Relaxed structures: Ir5Al

In Ir5Al, one Ir atom in 30 (site 1 of 3) was replaced by Fe, Ag or Pt. All runs used one cell of 36 atoms, in which the atoms and the lattice relaxed.

Ir5Al (Cmmm), relaxed in r2SCAN (our DFT code):
{"group": "Cmmm", "cell": {"a": 3.842, "b": 11.612, "c": 3.799}, "sites": [["Al", "2c", 0, 0.5, 0.5], ["Ir", "2a", 0, 0, 0], ["Ir", "4i", 0, 0.3341, 0], ["Ir", "4j", 0, 0.1701, 0.5]]}

Ir5Al (Cmmm), relaxed in PBEsol (our DFT code):
{"group": "Cmmm", "cell": {"a": 3.827, "b": 11.579, "c": 3.789}, "sites": [["Al", "2c", 0, 0.5, 0.5], ["Ir", "2a", 0, 0, 0], ["Ir", "4i", 0, 0.3337, 0], ["Ir", "4j", 0, 0.1701, 0.5]]}

Ir5Al (Cmmm), relaxed in vdW-DF3-opt1 (Quantum ESPRESSO):
{"group": "Cmmm", "cell": {"a": 3.843, "b": 11.621, "c": 3.805}, "sites": [["Al", "2c", 0, 0.5, 0.5], ["Ir", "2a", 0, 0, 0], ["Ir", "4i", 0, 0.3341, 0], ["Ir", "4j", 0, 0.1696, 0.5]]}

Ir5Al (Cmmm), relaxed in HSE06 (our DFT code):
{"group": "Cmmm", "cell": {"a": 3.836, "b": 11.549, "c": 3.776}, "sites": [["Al", "2c", 0, 0.5, 0.5], ["Ir", "2a", 0, 0, 0], ["Ir", "4i", 0, 0.3347, 0], ["Ir", "4j", 0, 0.1709, 0.5]]}

Ir5Al (Cmmm), relaxed in HSE12s (our DFT code):
{"group": "Cmmm", "cell": {"a": 3.826, "b": 11.503, "c": 3.771}, "sites": [["Al", "2c", 0, 0.5, 0.5], ["Ir", "2a", 0, 0, 0], ["Ir", "4i", 0, 0.3348, 0], ["Ir", "4j", 0, 0.1707, 0.5]]}

Fe substituting for Ir (site 1 of 3) in Ir5Al (Cmmm), 1 in 30, spin-polarized, relaxed in r2SCAN (our DFT code):
{"group": "Cmmm", "cell": {"a": 11.535, "b": 11.54, "c": 7.621}, "sites": [["Al", "4l", 0, 0.5, 0.2494], ["Al", "8n", 0, 0.1714, 0.2557], ["Fe", "2a", 0, 0, 0], ["Ir", "2d", 0, 0, 0.5], ["Ir", "4g", 0.1685, 0.5, 0], ["Ir", "4h", 0.1694, 0.5, 0.5], ["Ir", "4i", 0, 0.3358, 0], ["Ir", "4j", 0, 0.3365, 0.5], ["Ir", "8o", 0.1658, 0, 0.2479], ["Ir", "8p", 0.1622, 0.1667, 0], ["Ir", "8q", 0.1659, 0.1673, 0.5], ["Ir", "16r", 0.1705, 0.334, 0.2497]]}

Fe substituting for Ir (site 1 of 3) in Ir5Al (Cmmm), 1 in 30, spin-polarized, relaxed in PBEsol (our DFT code):
{"group": "Cmmm", "cell": {"a": 11.484, "b": 11.502, "c": 7.59}, "sites": [["Al", "4l", 0, 0.5, 0.25], ["Al", "8o", 0.1697, 0, 0.2532], ["Fe", "2a", 0, 0, 0], ["Ir", "2d", 0, 0, 0.5], ["Ir", "4g", 0.1649, 0.5, 0], ["Ir", "4h", 0.1643, 0.5, 0.5], ["Ir", "4i", 0, 0.3318, 0], ["Ir", "4j", 0, 0.3307, 0.5], ["Ir", "8n", 0, 0.1658, 0.2474], ["Ir", "8p", 0.1663, 0.1628, 0], ["Ir", "8q", 0.1672, 0.1661, 0.5], ["Ir", "16r", 0.1661, 0.3294, 0.2498]]}

Fe substituting for Ir (site 1 of 3) in Ir5Al (Cmmm), 1 in 30, spin-polarized, relaxed in HSE06 (our DFT code) (doubtful):
{"group": "Cmmm", "cell": {"a": 11.484, "b": 11.518, "c": 7.586}, "sites": [["Al", "4l", 0, 0.5, 0.2488], ["Al", "8n", 0, 0.1717, 0.2572], ["Fe", "2a", 0, 0, 0], ["Ir", "2d", 0, 0, 0.5], ["Ir", "4g", 0.1677, 0.5, 0], ["Ir", "4h", 0.1684, 0.5, 0.5], ["Ir", "4i", 0, 0.335, 0], ["Ir", "4j", 0, 0.336, 0.5], ["Ir", "8o", 0.1685, 0, 0.2494], ["Ir", "8p", 0.1621, 0.1662, 0], ["Ir", "8q", 0.1656, 0.1674, 0.5], ["Ir", "16r", 0.1712, 0.334, 0.2495]]}

Fe substituting for Ir (site 1 of 3) in Ir5Al (Cmmm), 1 in 30, spin-polarized, relaxed in HSE12s (our DFT code) (doubtful):
{"group": "Cmmm", "cell": {"a": 11.445, "b": 11.493, "c": 7.576}, "sites": [["Al", "4l", 0, 0.5, 0.2486], ["Al", "8n", 0, 0.1724, 0.2581], ["Fe", "2a", 0, 0, 0], ["Ir", "2d", 0, 0, 0.5], ["Ir", "4g", 0.1678, 0.5, 0], ["Ir", "4h", 0.1683, 0.5, 0.5], ["Ir", "4i", 0, 0.3349, 0], ["Ir", "4j", 0, 0.3362, 0.5], ["Ir", "8o", 0.1686, 0, 0.2496], ["Ir", "8p", 0.162, 0.1661, 0], ["Ir", "8q", 0.1655, 0.1676, 0.5], ["Ir", "16r", 0.171, 0.3341, 0.2495]]}

Ag substituting for Ir (site 1 of 3) in Ir5Al (Cmmm), 1 in 30, relaxed in r2SCAN (our DFT code):
{"group": "Cmmm", "cell": {"a": 11.533, "b": 11.63, "c": 7.629}, "sites": [["Ag", "2a", 0, 0, 0], ["Al", "4l", 0, 0.5, 0.2468], ["Al", "8o", 0.1705, 0, 0.256], ["Ir", "2d", 0, 0, 0.5], ["Ir", "4g", 0.1683, 0.5, 0], ["Ir", "4h", 0.1647, 0.5, 0.5], ["Ir", "4i", 0, 0.3329, 0], ["Ir", "4j", 0, 0.3315, 0.5], ["Ir", "8n", 0, 0.1715, 0.2526], ["Ir", "8p", 0.1689, 0.1693, 0], ["Ir", "8q", 0.1673, 0.1661, 0.5], ["Ir", "16r", 0.1659, 0.3307, 0.2505]]}

Ag substituting for Ir (site 1 of 3) in Ir5Al (Cmmm), 1 in 30, relaxed in PBEsol (our DFT code):
{"group": "Cmmm", "cell": {"a": 11.492, "b": 11.594, "c": 7.603}, "sites": [["Ag", "2a", 0, 0, 0], ["Al", "4l", 0, 0.5, 0.2472], ["Al", "8o", 0.1701, 0, 0.2552], ["Ir", "2d", 0, 0, 0.5], ["Ir", "4g", 0.1681, 0.5, 0], ["Ir", "4h", 0.1648, 0.5, 0.5], ["Ir", "4i", 0, 0.3325, 0], ["Ir", "4j", 0, 0.3315, 0.5], ["Ir", "8n", 0, 0.1713, 0.2524], ["Ir", "8p", 0.1689, 0.1692, 0], ["Ir", "8q", 0.1672, 0.1665, 0.5], ["Ir", "16r", 0.166, 0.3305, 0.2506]]}

Ag substituting for Ir (site 1 of 3) in Ir5Al (Cmmm), 1 in 30, relaxed in HSE06 (our DFT code):
{"group": "Cmmm", "cell": {"a": 11.499, "b": 11.581, "c": 7.593}, "sites": [["Ag", "2a", 0, 0, 0], ["Al", "4l", 0, 0.5, 0.2463], ["Al", "8o", 0.1704, 0, 0.2566], ["Ir", "2d", 0, 0, 0.5], ["Ir", "4g", 0.1691, 0.5, 0], ["Ir", "4h", 0.1651, 0.5, 0.5], ["Ir", "4i", 0, 0.3344, 0], ["Ir", "4j", 0, 0.3315, 0.5], ["Ir", "8n", 0, 0.1732, 0.2533], ["Ir", "8p", 0.1687, 0.1705, 0], ["Ir", "8q", 0.1674, 0.1658, 0.5], ["Ir", "16r", 0.1656, 0.3302, 0.2503]]}

Ag substituting for Ir (site 1 of 3) in Ir5Al (Cmmm), 1 in 30, relaxed in HSE12s (our DFT code):
{"group": "Cmmm", "cell": {"a": 11.47, "b": 11.54, "c": 7.581}, "sites": [["Ag", "2a", 0, 0, 0], ["Al", "4l", 0, 0.5, 0.2464], ["Al", "8o", 0.1707, 0, 0.257], ["Ir", "2d", 0, 0, 0.5], ["Ir", "4g", 0.1692, 0.5, 0], ["Ir", "4h", 0.1652, 0.5, 0.5], ["Ir", "4i", 0, 0.3348, 0], ["Ir", "4j", 0, 0.3312, 0.5], ["Ir", "8n", 0, 0.173, 0.2533], ["Ir", "8p", 0.1688, 0.1707, 0], ["Ir", "8q", 0.1674, 0.1658, 0.5], ["Ir", "16r", 0.1655, 0.3304, 0.2501]]}

Pt substituting for Ir (site 1 of 3) in Ir5Al (Cmmm), 1 in 30, relaxed in r2SCAN (our DFT code):
{"group": "Cmmm", "cell": {"a": 11.526, "b": 11.611, "c": 7.615}, "sites": [["Al", "4l", 0, 0.5, 0.2487], ["Al", "8o", 0.1682, 0, 0.2519], ["Ir", "2d", 0, 0, 0.5], ["Ir", "4g", 0.1668, 0.5, 0], ["Ir", "4h", 0.1653, 0.5, 0.5], ["Ir", "4i", 0, 0.3335, 0], ["Ir", "4j", 0, 0.3321, 0.5], ["Ir", "8n", 0, 0.1701, 0.2513], ["Ir", "8p", 0.1682, 0.1676, 0], ["Ir", "8q", 0.167, 0.1659, 0.5], ["Ir", "16r", 0.1665, 0.3305, 0.2503], ["Pt", "2a", 0, 0, 0]]}

Pt substituting for Ir (site 1 of 3) in Ir5Al (Cmmm), 1 in 30, relaxed in PBEsol (our DFT code):
{"group": "Cmmm", "cell": {"a": 11.485, "b": 11.576, "c": 7.591}, "sites": [["Al", "4l", 0, 0.5, 0.2489], ["Al", "8o", 0.1681, 0, 0.2518], ["Ir", "2d", 0, 0, 0.5], ["Ir", "4g", 0.167, 0.5, 0], ["Ir", "4h", 0.1654, 0.5, 0.5], ["Ir", "4i", 0, 0.3332, 0], ["Ir", "4j", 0, 0.332, 0.5], ["Ir", "8n", 0, 0.1701, 0.2511], ["Ir", "8p", 0.1681, 0.1678, 0], ["Ir", "8q", 0.1669, 0.1663, 0.5], ["Ir", "16r", 0.1665, 0.3304, 0.2504], ["Pt", "2a", 0, 0, 0]]}

Pt substituting for Ir (site 1 of 3) in Ir5Al (Cmmm), 1 in 30, relaxed in vdW-DF3-opt1 (Quantum ESPRESSO):
{"group": "Cmmm", "cell": {"a": 11.528, "b": 11.62, "c": 7.624}, "sites": [["Al", "4l", 0, 0.5, 0.2488], ["Al", "8o", 0.1681, 0, 0.2518], ["Ir", "2d", 0, 0, 0.5], ["Ir", "4g", 0.1669, 0.5, 0], ["Ir", "4h", 0.1652, 0.5, 0.5], ["Ir", "4i", 0, 0.3335, 0], ["Ir", "4j", 0, 0.3321, 0.5], ["Ir", "8n", 0, 0.1696, 0.2511], ["Ir", "8p", 0.168, 0.1675, 0], ["Ir", "8q", 0.167, 0.1659, 0.5], ["Ir", "16r", 0.1665, 0.3309, 0.2504], ["Pt", "2a", 0, 0, 0]]}

Pt substituting for Ir (site 1 of 3) in Ir5Al (Cmmm), 1 in 30, relaxed in HSE06 (our DFT code):
{"group": "Cmmm", "cell": {"a": 11.507, "b": 11.544, "c": 7.572}, "sites": [["Al", "4l", 0, 0.5, 0.2484], ["Al", "8o", 0.1683, 0, 0.2521], ["Ir", "2d", 0, 0, 0.5], ["Ir", "4g", 0.1665, 0.5, 0], ["Ir", "4h", 0.1656, 0.5, 0.5], ["Ir", "4i", 0, 0.334, 0], ["Ir", "4j", 0, 0.3325, 0.5], ["Ir", "8n", 0, 0.1709, 0.2514], ["Ir", "8p", 0.1683, 0.1672, 0], ["Ir", "8q", 0.1668, 0.1653, 0.5], ["Ir", "16r", 0.1665, 0.3298, 0.2503], ["Pt", "2a", 0, 0, 0]]}

Pt substituting for Ir (site 1 of 3) in Ir5Al (Cmmm), 1 in 30, relaxed in HSE12s (our DFT code):
{"group": "Cmmm", "cell": {"a": 11.476, "b": 11.503, "c": 7.56}, "sites": [["Al", "4l", 0, 0.5, 0.2484], ["Al", "8o", 0.1684, 0, 0.2522], ["Ir", "2d", 0, 0, 0.5], ["Ir", "4g", 0.1666, 0.5, 0], ["Ir", "4h", 0.1655, 0.5, 0.5], ["Ir", "4i", 0, 0.3341, 0], ["Ir", "4j", 0, 0.3324, 0.5], ["Ir", "8n", 0, 0.1707, 0.2515], ["Ir", "8p", 0.1682, 0.1673, 0], ["Ir", "8q", 0.1669, 0.1652, 0.5], ["Ir", "16r", 0.1665, 0.33, 0.2502], ["Pt", "2a", 0, 0, 0]]}
